Relaxed structures: La2H2Cl3I

In La2H2Cl3I, one Cl atom in 12 (site 2 of 3) was replaced by F, S or Br. All runs used one cell of 32 atoms, in which the atoms and the lattice relaxed.

La2H2Cl3I (P3m1), relaxed in HSE06+D3 (VASP):
{"group": "P3m1", "cell": {"a": 4.076, "c": 13.887}, "sites": [["Cl", "1b", "1/3", "2/3", 0.8663], ["Cl", "1c", "2/3", "1/3", 0.3947], ["Cl", "1c", "2/3", "1/3", 0.6464], ["H", "1b", "1/3", "2/3", 0.5204], ["H", "1c", "2/3", "1/3", 0.9947], ["I", "1b", "1/3", "2/3", 0.1506], ["La", "1a", 0, 0, 0.5205], ["La", "1a", 0, 0, 0.9902]]}

La2H2Cl3I (P3m1), relaxed in r2SCAN+D4 (our DFT code):
{"group": "P3m1", "cell": {"a": 4.087, "c": 13.711}, "sites": [["Cl", "1a", 0, 0, 0.3511], ["Cl", "1a", 0, 0, 0.6078], ["Cl", "1c", "2/3", "1/3", 0.1364], ["H", "1a", 0, 0, 0.0061], ["H", "1c", "2/3", "1/3", 0.4794], ["I", "1c", "2/3", "1/3", 0.8461], ["La", "1b", "1/3", "2/3", 0.0099], ["La", "1b", "1/3", "2/3", 0.4794]]}

F substituting for Cl (site 2 of 3) in La2H2Cl3I (P3m1), 1 in 12, relaxed in HSE06+D3 (VASP):
{"group": "P3m1", "cell": {"a": 8.115, "c": 13.859}, "sites": [["Cl", "1a", 0, 0, 0.3898], ["Cl", "1b", "1/3", "2/3", 0.8662], ["Cl", "3d", 0.0035, 0.5018, 0.398], ["Cl", "3d", 0.3306, 0.1653, 0.8649], ["Cl", "3d", 0.5014, 0.0027, 0.6504], ["F", "1a", 0, 0, 0.6017], ["H", "1a", 0, 0, 0.9958], ["H", "1b", "1/3", "2/3", 0.5263], ["H", "3d", 0.3359, 0.1679, 0.5226], ["H", "3d", 0.5003, 0.0005, 0.9945], ["I", "1b", "1/3", "2/3", 0.1519], ["I", "3d", 0.3345, 0.1673, 0.1512], ["La", "1c", "2/3", "1/3", 0.5217], ["La", "1c", "2/3", "1/3", 0.9893], ["La", "3d", 0.1632, 0.3264, 0.5249], ["La", "3d", 0.1666, 0.3333, 0.9909]]}

F substituting for Cl (site 2 of 3) in La2H2Cl3I (P3m1), 1 in 12, relaxed in rVV10 (our DFT code):
{"group": "P3m1", "cell": {"a": 8.197, "c": 13.327}, "sites": [["Cl", "1a", 0, 0, 0.3841], ["Cl", "1b", "1/3", "2/3", 0.8581], ["Cl", "3d", 0.0048, 0.5024, 0.392], ["Cl", "3d", 0.3278, 0.1639, 0.8559], ["Cl", "3d", 0.5019, 0.0038, 0.6581], ["F", "1a", 0, 0, 0.6082], ["H", "1a", 0, 0, 0.9949], ["H", "1b", "1/3", "2/3", 0.5284], ["H", "3d", 0.3358, 0.1679, 0.5237], ["H", "3d", 0.5005, 0.001, 0.9921], ["I", "1b", "1/3", "2/3", 0.1604], ["I", "3d", 0.3356, 0.1678, 0.1594], ["La", "1c", "2/3", "1/3", 0.5217], ["La", "1c", "2/3", "1/3", 0.9864], ["La", "3d", 0.1631, 0.3262, 0.5267], ["La", "3d", 0.1666, 0.3332, 0.9897]]}

F substituting for Cl (site 2 of 3) in La2H2Cl3I (P3m1), 1 in 12, relaxed in r2SCAN+D3(BJ) (our DFT code):
{"group": "P3m1", "cell": {"a": 8.133, "c": 13.532}, "sites": [["Cl", "1a", 0, 0, 0.3866], ["Cl", "1b", "1/3", "2/3", 0.8621], ["Cl", "3d", 0.0043, 0.5021, 0.3946], ["Cl", "3d", 0.3295, 0.1647, 0.8605], ["Cl", "3d", 0.5018, 0.0036, 0.6543], ["F", "1a", 0, 0, 0.6042], ["H", "1a", 0, 0, 0.9952], ["H", "1b", "1/3", "2/3", 0.5274], ["H", "3d", 0.3357, 0.1678, 0.5231], ["H", "3d", 0.5004, 0.0007, 0.9933], ["I", "1b", "1/3", "2/3", 0.1564], ["I", "3d", 0.3349, 0.1675, 0.1556], ["La", "1c", "2/3", "1/3", 0.5215], ["La", "1c", "2/3", "1/3", 0.9883], ["La", "3d", 0.1631, 0.3262, 0.5256], ["La", "3d", 0.1666, 0.3333, 0.9906]]}

F substituting for Cl (site 2 of 3) in La2H2Cl3I (P3m1), 1 in 12, relaxed in r2SCAN+D4 (our DFT code):
{"group": "P3m1", "cell": {"a": 8.138, "c": 13.692}, "sites": [["Cl", "1a", 0, 0, 0.3874], ["Cl", "1b", "1/3", "2/3", 0.8638], ["Cl", "3d", 0.0039, 0.502, 0.3957], ["Cl", "3d", 0.3302, 0.1651, 0.8624], ["Cl", "3d", 0.5016, 0.0033, 0.6528], ["F", "1a", 0, 0, 0.6026], ["H", "1a", 0, 0, 0.9951], ["H", "1b", "1/3", "2/3", 0.5268], ["H", "3d", 0.3358, 0.1679, 0.5228], ["H", "3d", 0.5003, 0.0006, 0.9936], ["I", "1b", "1/3", "2/3", 0.1551], ["I", "3d", 0.3346, 0.1673, 0.1544], ["La", "1c", "2/3", "1/3", 0.5214], ["La", "1c", "2/3", "1/3", 0.9891], ["La", "3d", 0.1631, 0.3262, 0.5251], ["La", "3d", 0.1666, 0.3333, 0.9909]]}

S substituting for Cl (site 2 of 3) in La2H2Cl3I (P3m1), 1 in 12, spin-polarized, relaxed in HSE06+D3 (VASP):
{"group": "P3m1", "cell": {"a": 8.18, "c": 13.799}, "sites": [["Cl", "1a", 0, 0, 0.3985], ["Cl", "1b", "1/3", "2/3", 0.8662], ["Cl", "3d", 0.3317, 0.1658, 0.8654], ["Cl", "3d", 0.5001, 0.0001, 0.3938], ["Cl", "3d", 0.5001, 0.0002, 0.6474], ["H", "1a", 0, 0, 0.9947], ["H", "1b", "1/3", "2/3", 0.521], ["H", "3d", 0.3337, 0.1669, 0.5205], ["H", "3d", 0.5002, 0.0005, 0.9941], ["I", "1b", "1/3", "2/3", 0.1511], ["I", "3d", 0.3338, 0.1669, 0.1509], ["La", "1c", "2/3", "1/3", 0.5204], ["La", "1c", "2/3", "1/3", 0.9894], ["La", "3d", 0.1667, 0.3334, 0.9902], ["La", "3d", 0.1686, 0.3372, 0.5211], ["S", "1a", 0, 0, 0.6434]]}

S substituting for Cl (site 2 of 3) in La2H2Cl3I (P3m1), 1 in 12, spin-polarized, relaxed in rVV10 (our DFT code):
{"group": "P3m1", "cell": {"a": 8.244, "c": 13.308}, "sites": [["Cl", "1a", 0, 0, 0.3887], ["Cl", "1b", "1/3", "2/3", 0.8577], ["Cl", "3d", 0, 0.5, 0.388], ["Cl", "3d", 0.3312, 0.1656, 0.8571], ["Cl", "3d", 0.5008, 0.0016, 0.6556], ["H", "1a", 0, 0, 0.993], ["H", "1b", "1/3", "2/3", 0.5235], ["H", "3d", 0.3344, 0.1672, 0.5212], ["H", "3d", 0.5003, 0.0005, 0.992], ["I", "1b", "1/3", "2/3", 0.1597], ["I", "3d", 0.3338, 0.1669, 0.1595], ["La", "1c", "2/3", "1/3", 0.5209], ["La", "1c", "2/3", "1/3", 0.9868], ["La", "3d", 0.1667, 0.3333, 0.9877], ["La", "3d", 0.1668, 0.3336, 0.5233], ["S", "1a", 0, 0, 0.6515]]}

S substituting for Cl (site 2 of 3) in La2H2Cl3I (P3m1), 1 in 12, spin-polarized, relaxed in r2SCAN+D3(BJ) (our DFT code):
{"group": "P3m1", "cell": {"a": 8.196, "c": 13.454}, "sites": [["Cl", "1a", 0, 0, 0.3946], ["Cl", "1b", "1/3", "2/3", 0.8614], ["Cl", "3d", 0.3306, 0.1653, 0.8602], ["Cl", "3d", 0.5001, 0.0002, 0.3907], ["Cl", "3d", 0.5002, 0.0005, 0.652], ["H", "1a", 0, 0, 0.9935], ["H", "1b", "1/3", "2/3", 0.5223], ["H", "3d", 0.3338, 0.1669, 0.5215], ["H", "3d", 0.5004, 0.0008, 0.9924], ["I", "1b", "1/3", "2/3", 0.1553], ["I", "3d", 0.334, 0.167, 0.155], ["La", "1c", "2/3", "1/3", 0.521], ["La", "1c", "2/3", "1/3", 0.988], ["La", "3d", 0.1667, 0.3334, 0.9892], ["La", "3d", 0.1682, 0.3365, 0.5222], ["S", "1a", 0, 0, 0.6483]]}

S substituting for Cl (site 2 of 3) in La2H2Cl3I (P3m1), 1 in 12, spin-polarized, relaxed in r2SCAN+D4 (our DFT code):
{"group": "P3m1", "cell": {"a": 8.202, "c": 13.602}, "sites": [["Cl", "1a", 0, 0, 0.3959], ["Cl", "1b", "1/3", "2/3", 0.8627], ["Cl", "3d", 0.3309, 0.1654, 0.8616], ["Cl", "3d", 0.5, 0, 0.392], ["Cl", "3d", 0.5002, 0.0005, 0.6508], ["H", "1a", 0, 0, 0.9933], ["H", "1b", "1/3", "2/3", 0.5224], ["H", "3d", 0.3339, 0.1669, 0.5215], ["H", "3d", 0.5004, 0.0007, 0.9923], ["I", "1b", "1/3", "2/3", 0.1539], ["I", "3d", 0.3339, 0.167, 0.1537], ["La", "1c", "2/3", "1/3", 0.521], ["La", "1c", "2/3", "1/3", 0.9882], ["La", "3d", 0.1667, 0.3334, 0.9893], ["La", "3d", 0.1683, 0.3365, 0.5222], ["S", "1a", 0, 0, 0.647]]}

Br substituting for Cl (site 2 of 3) in La2H2Cl3I (P3m1), 1 in 12, relaxed in HSE06+D3 (VASP):
{"group": "P3m1", "cell": {"a": 8.16, "c": 13.966}, "sites": [["Br", "1a", 0, 0, 0.657], ["Cl", "1a", 0, 0, 0.3942], ["Cl", "1b", "1/3", "2/3", 0.8681], ["Cl", "3d", 0.0013, 0.5007, 0.6433], ["Cl", "3d", 0.3347, 0.1674, 0.8687], ["Cl", "3d", 0.5008, 0.0016, 0.393], ["H", "1a", 0, 0, 0.9956], ["H", "1b", "1/3", "2/3", 0.517], ["H", "3d", 0.0003, 0.5001, 0.9963], ["H", "3d", 0.3327, 0.1663, 0.5188], ["I", "1b", "1/3", "2/3", 0.1509], ["I", "3d", 0.3328, 0.1664, 0.1511], ["La", "1c", "2/3", "1/3", 0.5193], ["La", "1c", "2/3", "1/3", 0.9921], ["La", "3d", 0.1667, 0.3335, 0.9914], ["La", "3d", 0.1674, 0.3347, 0.5176]]}

Br substituting for Cl (site 2 of 3) in La2H2Cl3I (P3m1), 1 in 12, relaxed in rVV10 (our DFT code):
{"group": "P3m1", "cell": {"a": 8.24, "c": 13.466}, "sites": [["Br", "1a", 0, 0, 0.6642], ["Cl", "1a", 0, 0, 0.3877], ["Cl", "1b", "1/3", "2/3", 0.86], ["Cl", "3d", 0.002, 0.501, 0.6507], ["Cl", "3d", 0.3366, 0.1683, 0.8613], ["Cl", "3d", 0.5012, 0.0024, 0.3866], ["H", "1a", 0, 0, 0.9935], ["H", "1b", "1/3", "2/3", 0.5167], ["H", "3d", 0.0006, 0.5003, 0.9952], ["H", "3d", 0.3327, 0.1664, 0.5192], ["I", "1b", "1/3", "2/3", 0.1593], ["I", "3d", 0.3322, 0.1661, 0.1596], ["La", "1c", "2/3", "1/3", 0.5203], ["La", "1c", "2/3", "1/3", 0.992], ["La", "3d", 0.1668, 0.3336, 0.9902], ["La", "3d", 0.1674, 0.3348, 0.5177]]}

Br substituting for Cl (site 2 of 3) in La2H2Cl3I (P3m1), 1 in 12, relaxed in r2SCAN+D3(BJ) (our DFT code):
{"group": "P3m1", "cell": {"a": 8.177, "c": 13.661}, "sites": [["Br", "1a", 0, 0, 0.6603], ["Cl", "1a", 0, 0, 0.3906], ["Cl", "1b", "1/3", "2/3", 0.8642], ["Cl", "3d", 0.0018, 0.5009, 0.647], ["Cl", "3d", 0.3357, 0.1678, 0.8651], ["Cl", "3d", 0.501, 0.0021, 0.3895], ["H", "1a", 0, 0, 0.9946], ["H", "1b", "1/3", "2/3", 0.5166], ["H", "3d", 0.0004, 0.5002, 0.9958], ["H", "3d", 0.3328, 0.1664, 0.5188], ["I", "1b", "1/3", "2/3", 0.1554], ["I", "3d", 0.3325, 0.1663, 0.1556], ["La", "1c", "2/3", "1/3", 0.5196], ["La", "1c", "2/3", "1/3", 0.9924], ["La", "3d", 0.1668, 0.3335, 0.9912], ["La", "3d", 0.1674, 0.3348, 0.5174]]}

Br substituting for Cl (site 2 of 3) in La2H2Cl3I (P3m1), 1 in 12, relaxed in r2SCAN+D4 (our DFT code):
{"group": "P3m1", "cell": {"a": 8.183, "c": 13.816}, "sites": [["Br", "1a", 0, 0, 0.6591], ["Cl", "1a", 0, 0, 0.3918], ["Cl", "1b", "1/3", "2/3", 0.8659], ["Cl", "3d", 0.0015, 0.5008, 0.6455], ["Cl", "3d", 0.3352, 0.1676, 0.8667], ["Cl", "3d", 0.5009, 0.0018, 0.3906], ["H", "1a", 0, 0, 0.9949], ["H", "1b", "1/3", "2/3", 0.5167], ["H", "3d", 0.0004, 0.5002, 0.9958], ["H", "3d", 0.3328, 0.1664, 0.5185], ["I", "1b", "1/3", "2/3", 0.1541], ["I", "3d", 0.3327, 0.1663, 0.1543], ["La", "1c", "2/3", "1/3", 0.5192], ["La", "1c", "2/3", "1/3", 0.9926], ["La", "3d", 0.1667, 0.3335, 0.9915], ["La", "3d", 0.1674, 0.3347, 0.5174]]}
